Relaxed structures: SnGeSi

One point defect at a time was put into SnGeSi: Sn-on-Si antisite; Ge vacancy; Si-on-Sn antisite. The perfect cell has 24 atoms. Its lattice was held, and the atoms relaxed.

SnGeSi (P-3m1), relaxed in r2SCAN:
{"group": "P-3m1", "cell": {"a": 4.13, "c": 10.406}, "sites": [["Ge", "2d", "1/3", "2/3", 0.8177], ["Si", "2c", 0, 0, 0.113], ["Sn", "2d", "1/3", "2/3", 0.5631]]}

SnGeSi (P-3m1), relaxed in PBEsol:
{"group": "P-3m1", "cell": {"a": 4.112, "c": 10.397}, "sites": [["Ge", "2d", "1/3", "2/3", 0.1804], ["Si", "2c", 0, 0, 0.1128], ["Sn", "2d", "1/3", "2/3", 0.4348]]}

A neutral Sn-on-Si antisite in SnGeSi (P-3m1), 24-atom cell, relaxed in r2SCAN:
{"group": "P3m1", "cell": {"a": 8.259, "c": 10.406}, "sites": [["Ge", "1a", 0, 0, 0.1795], ["Ge", "1c", "2/3", "1/3", 0.8225], ["Ge", "3d", 0.1652, 0.3304, 0.8133], ["Ge", "3d", 0.5095, 0.019, 0.1886], ["Si", "1b", "1/3", "2/3", 0.8698], ["Si", "3d", 0.3335, 0.1667, 0.8872], ["Si", "3d", 0.3346, 0.1673, 0.1133], ["Sn", "1a", 0, 0, 0.4311], ["Sn", "1b", "1/3", "2/3", 0.1156], ["Sn", "1c", "2/3", "1/3", 0.5717], ["Sn", "3d", 0.1647, 0.3294, 0.5595], ["Sn", "3d", 0.5027, 0.0054, 0.4412]]}

A neutral Sn-on-Si antisite in SnGeSi (P-3m1), 24-atom cell, relaxed in PBEsol:
{"group": "P3m1", "cell": {"a": 8.225, "c": 10.397}, "sites": [["Ge", "1b", "1/3", "2/3", 0.8251], ["Ge", "1c", "2/3", "1/3", 0.1772], ["Ge", "3d", 0.1764, 0.3528, 0.1872], ["Ge", "3d", 0.3367, 0.1683, 0.8151], ["Si", "1a", 0, 0, 0.8692], ["Si", "3d", 0.0008, 0.5004, 0.1127], ["Si", "3d", 0.5001, 0.0003, 0.8874], ["Sn", "1a", 0, 0, 0.1147], ["Sn", "1b", "1/3", "2/3", 0.5743], ["Sn", "1c", "2/3", "1/3", 0.4286], ["Sn", "3d", 0.1696, 0.3391, 0.4394], ["Sn", "3d", 0.3379, 0.169, 0.5617]]}

A neutral Ge vacancy in SnGeSi (P-3m1), 24-atom cell, relaxed in r2SCAN:
{"group": "P3m1", "cell": {"a": 8.259, "c": 10.406}, "sites": [["Ge", "1c", "2/3", "1/3", 0.8292], ["Ge", "3d", 0.1652, 0.3303, 0.8224], ["Ge", "3d", 0.5009, 0.0018, 0.1919], ["Si", "1b", "1/3", "2/3", 0.1177], ["Si", "1b", "1/3", "2/3", 0.8886], ["Si", "3d", 0.3302, 0.1651, 0.9002], ["Si", "3d", 0.3333, 0.1667, 0.1283], ["Sn", "1a", 0, 0, 0.2399], ["Sn", "1c", "2/3", "1/3", 0.5719], ["Sn", "3d", 0.021, 0.5105, 0.4495], ["Sn", "3d", 0.127, 0.254, 0.5645]]}

A neutral Ge vacancy in SnGeSi (P-3m1), 24-atom cell, relaxed in PBEsol:
{"group": "P3m1", "cell": {"a": 8.225, "c": 10.397}, "sites": [["Ge", "1c", "2/3", "1/3", 0.8296], ["Ge", "3d", 0.1652, 0.3304, 0.8227], ["Ge", "3d", 0.5007, 0.0013, 0.1902], ["Si", "1b", "1/3", "2/3", 0.1163], ["Si", "1b", "1/3", "2/3", 0.8879], ["Si", "3d", 0.3297, 0.1648, 0.9007], ["Si", "3d", 0.3304, 0.1652, 0.1291], ["Sn", "1a", 0, 0, 0.2469], ["Sn", "1c", "2/3", "1/3", 0.571], ["Sn", "3d", 0.0297, 0.5148, 0.4474], ["Sn", "3d", 0.1255, 0.2509, 0.5655]]}

A neutral Si-on-Sn antisite in SnGeSi (P-3m1), 24-atom cell, relaxed in r2SCAN:
{"group": "P3m1", "cell": {"a": 8.259, "c": 10.406}, "sites": [["Ge", "1a", 0, 0, 0.7977], ["Ge", "1b", "1/3", "2/3", 0.1777], ["Ge", "3d", 0.0005, 0.5003, 0.8175], ["Ge", "3d", 0.3305, 0.1652, 0.1878], ["Si", "1a", 0, 0, 0.5576], ["Si", "1c", "2/3", "1/3", 0.1195], ["Si", "1c", "2/3", "1/3", 0.8904], ["Si", "3d", 0.1648, 0.3296, 0.111], ["Si", "3d", 0.1648, 0.3297, 0.883], ["Sn", "1b", "1/3", "2/3", 0.4346], ["Sn", "3d", 0.3167, 0.1584, 0.4458], ["Sn", "3d", 0.5001, 0.0003, 0.5623]]}

A neutral Si-on-Sn antisite in SnGeSi (P-3m1), 24-atom cell, relaxed in PBEsol:
{"group": "P3m1", "cell": {"a": 8.225, "c": 10.397}, "sites": [["Ge", "1a", 0, 0, 0.7986], ["Ge", "1b", "1/3", "2/3", 0.1748], ["Ge", "3d", 0.0005, 0.5002, 0.8195], ["Ge", "3d", 0.3305, 0.1653, 0.1865], ["Si", "1a", 0, 0, 0.5598], ["Si", "1c", "2/3", "1/3", 0.1194], ["Si", "1c", "2/3", "1/3", 0.8913], ["Si", "3d", 0.1645, 0.329, 0.8833], ["Si", "3d", 0.1646, 0.3291, 0.1104], ["Sn", "1b", "1/3", "2/3", 0.4315], ["Sn", "3d", 0.3154, 0.1577, 0.4439], ["Sn", "3d", 0.5003, 0.0005, 0.5645]]}
